Relaxed structures: PdNi7

Films of PdNi7 with (11-20) faces were cut to different thicknesses. Each has the bulk's composition, and bare surfaces. Indices refer to the conventional cell of the ordered crystal (R-3m). On the cubic axes of the simpler crystal in which Ni and Pd aren't told apart, (11-20) is of the type {110}. The in-plane lattice was held at the bulk's, and all atoms relaxed.

PdNi7 (R-3m), spin-polarized, relaxed in r2SCAN:
{"group": "R-3m", "cell": {"a": 2.525, "c": 48.721}, "sites": [["Ni", "3b", 0, 0, 0.5], ["Ni", "6c", 0, 0, 0.1261], ["Ni", "6c", 0, 0, 0.2478], ["Ni", "6c", 0, 0, 0.3787], ["Pd", "3a", 0, 0, 0]]}

The (11-20) surface of PdNi7 (R-3m), 3.8 Å film, spin-polarized, relaxed in PBEsol:
24
Lattice="16.2194 0 0 -0.3892 4.3341 0 0 0 15.5123" pbc="T T F"
Pd -0.195 2.167 6.338
Ni 8.11 0 6.635
Ni 14.029 0.456 6.616
Ni 3.99 1.159 6.637
Ni 9.966 1.597 6.634
Ni 5.865 2.737 6.634
Ni 11.84 3.175 6.637
Ni 1.801 3.878 6.616
Pd 0 0 7.756
Ni 6.057 0.574 7.756
Ni 12.008 1.013 7.756
Ni 1.929 1.726 7.756
Ni 7.915 2.167 7.756
Ni 13.901 2.608 7.756
Ni 3.823 3.321 7.756
Ni 9.773 3.76 7.756
Ni 8.11 0 8.877
Ni 14.029 0.456 8.897
Ni 3.99 1.159 8.875
Ni 9.966 1.597 8.879
Ni 5.865 2.737 8.879
Ni 11.84 3.175 8.875
Ni 1.801 3.878 8.897
Pd -0.195 2.167 9.174

The (11-20) surface of PdNi7 (R-3m), 3.8 Å film, spin-polarized, relaxed in r2SCAN:
24
Lattice="16.3054 0.0003 0 -0.3911 4.3562 0 0 0 15.5123" pbc="T T F"
Pd -0.196 2.178 6.319
Ni 8.153 0 6.636
Ni 14.091 0.46 6.614
Ni 4 1.172 6.636
Ni 10.006 1.617 6.631
Ni 5.909 2.739 6.631
Ni 11.914 3.184 6.636
Ni 1.824 3.896 6.614
Pd 0 0 7.756
Ni 6.077 0.564 7.756
Ni 12.043 1.009 7.756
Ni 1.946 1.754 7.756
Ni 7.957 2.178 7.756
Ni 13.968 2.603 7.756
Ni 3.872 3.348 7.756
Ni 9.838 3.792 7.756
Ni 8.153 0 8.877
Ni 14.091 0.46 8.899
Ni 4 1.172 8.877
Ni 10.006 1.617 8.881
Ni 5.909 2.739 8.881
Ni 11.914 3.184 8.877
Ni 1.824 3.896 8.899
Pd -0.196 2.178 9.193

The (11-20) surface of PdNi7 (R-3m), 5.0 Å film, spin-polarized, relaxed in PBEsol:
32
Lattice="16.2194 0 0 -0.3892 4.3341 0 0 0 16.7685" pbc="T T F"
Pd -0.195 2.167 6.266
Ni 8.11 0 6.679
Ni 14.019 0.474 6.659
Ni 4.014 1.128 6.671
Ni 9.969 1.605 6.684
Ni 5.862 2.729 6.684
Ni 11.816 3.206 6.671
Ni 1.811 3.86 6.659
Pd 0 0 7.679
Ni 6.061 0.563 7.723
Ni 12.015 1.04 7.736
Ni 1.958 1.706 7.699
Ni 7.915 2.167 7.726
Ni 13.873 2.628 7.699
Ni 3.815 3.294 7.736
Ni 9.769 3.771 7.723
Ni 8.11 0 9.043
Ni 4.009 1.127 9.033
Ni 9.964 1.604 9.046
Ni 5.867 2.73 9.046
Ni 11.821 3.208 9.033
Ni 14.067 0.461 9.069
Pd -0.195 2.167 9.089
Ni 1.763 3.873 9.069
Ni 6.056 0.562 10.085
Ni 12.011 1.039 10.097
Ni 2.006 1.693 10.11
Ni 7.915 2.167 10.089
Ni 13.824 2.641 10.11
Ni 3.82 3.295 10.097
Ni 9.774 3.772 10.085
Pd 0 0 10.503

The (11-20) surface of PdNi7 (R-3m), 5.0 Å film, spin-polarized, relaxed in r2SCAN:
32
Lattice="16.3054 0.0003 0 -0.3911 4.3562 0 0 0 16.7685" pbc="T T F"
Pd -0.196 2.178 6.236
Ni 14.09 0.482 6.642
Ni 1.824 3.875 6.642
Ni 8.153 0 6.655
Ni 4.04 1.135 6.665
Ni 10.016 1.614 6.665
Ni 5.898 2.743 6.665
Ni 11.874 3.221 6.665
Pd 0 0 7.673
Ni 6.103 0.543 7.692
Ni 12.072 1.068 7.708
Ni 1.972 1.68 7.681
Ni 7.957 2.178 7.698
Ni 13.942 2.677 7.681
Ni 3.843 3.288 7.708
Ni 9.811 3.813 7.692
Ni 8.153 0 9.07
Ni 14.137 0.498 9.088
Ni 4.038 1.11 9.06
Ni 10.007 1.635 9.076
Pd -0.196 2.178 9.096
Ni 5.907 2.721 9.076
Ni 11.876 3.246 9.06
Ni 1.777 3.858 9.088
Ni 6.094 0.564 10.103
Ni 12.07 1.043 10.103
Ni 2.019 1.696 10.127
Ni 7.957 2.178 10.114
Ni 13.895 2.66 10.127
Ni 3.844 3.313 10.103
Ni 9.821 3.792 10.103
Pd 0 0 10.533

The (11-20) surface of PdNi7 (R-3m), 6.3 Å film, spin-polarized, relaxed in PBEsol:
40
Lattice="16.2194 0 0 -0.3892 4.3341 0 0 0 18.0247" pbc="T T F"
Pd -0.195 2.167 6.234
Ni 13.995 0.494 6.639
Ni 1.836 3.841 6.639
Ni 8.11 0 6.686
Ni 4.028 1.118 6.678
Ni 9.961 1.609 6.683
Ni 5.869 2.725 6.683
Ni 11.802 3.216 6.678
Pd 0 0 7.596
Ni 1.965 1.681 7.708
Ni 13.865 2.653 7.708
Ni 6.062 0.559 7.762
Ni 12.003 1.051 7.758
Ni 7.915 2.167 7.755
Ni 3.828 3.283 7.758
Ni 9.768 3.775 7.762
Ni 8.11 0 9.012
Ni 14.046 0.493 9.012
Ni 3.991 1.124 9.012
Ni 9.961 1.611 9.012
Pd -0.195 2.167 9.012
Ni 5.869 2.723 9.012
Ni 11.84 3.21 9.012
Ni 1.784 3.841 9.012
Ni 6.062 0.559 10.263
Ni 12.003 1.051 10.267
Ni 1.965 1.681 10.316
Ni 7.915 2.167 10.27
Ni 13.865 2.653 10.316
Ni 3.828 3.283 10.267
Ni 9.768 3.775 10.263
Pd 0 0 10.429
Ni 8.11 0 11.339
Ni 4.028 1.118 11.346
Ni 9.961 1.609 11.341
Ni 5.869 2.725 11.341
Ni 11.802 3.216 11.346
Ni 13.995 0.494 11.386
Ni 1.836 3.841 11.386
Pd -0.195 2.167 11.791

The (11-20) surface of PdNi7 (R-3m), 6.3 Å film, spin-polarized, relaxed in r2SCAN:
40
Lattice="16.3054 0.0003 0 -0.3911 4.3562 0 0 0 18.0247" pbc="T T F"
Pd -0.196 2.178 6.213
Ni 14.062 0.496 6.627
Ni 1.852 3.86 6.627
Ni 8.153 0 6.664
Ni 4.056 1.112 6.656
Ni 10.006 1.626 6.666
Ni 5.908 2.73 6.666
Ni 11.858 3.244 6.656
Pd 0 0 7.583
Ni 12.05 1.079 7.748
Ni 1.99 1.681 7.713
Ni 7.957 2.178 7.746
Ni 13.924 2.675 7.713
Ni 3.864 3.278 7.748
Ni 6.101 0.538 7.754
Ni 9.813 3.819 7.754
Ni 8.153 0 9.012
Ni 14.1 0.515 9.012
Ni 4.012 1.111 9.012
Ni 10 1.651 9.012
Pd -0.196 2.178 9.012
Ni 5.914 2.705 9.012
Ni 11.902 3.246 9.012
Ni 1.815 3.842 9.012
Ni 6.101 0.538 10.271
Ni 12.05 1.079 10.277
Ni 1.99 1.681 10.311
Ni 7.957 2.178 10.279
Ni 13.924 2.675 10.311
Ni 3.864 3.278 10.277
Ni 9.813 3.819 10.271
Pd 0 0 10.442
Ni 8.153 0 11.36
Ni 14.062 0.496 11.398
Ni 4.056 1.112 11.369
Ni 10.006 1.626 11.358
Ni 5.908 2.73 11.358
Ni 11.858 3.244 11.369
Ni 1.852 3.86 11.398
Pd -0.196 2.178 11.812
